Relaxed structures: MoReS4

In MoReS4, every Re atom was replaced by Ta, W or Pt. Each began in the structure of MoReS4, and the atoms and the lattice relaxed within its symmetry.

MoPtS4 (P-6m2), relaxed in rev-vdW-DF2 (VASP):
{"group": "P-6m2", "cell": {"a": 3.263, "c": 12.117}, "sites": [["Mo", "1b", 0, 0, 0.5], ["Pt", "1c", "1/3", "2/3", 0], ["S", "2g", 0, 0, 0.1264], ["S", "2h", "1/3", "2/3", 0.373]]}
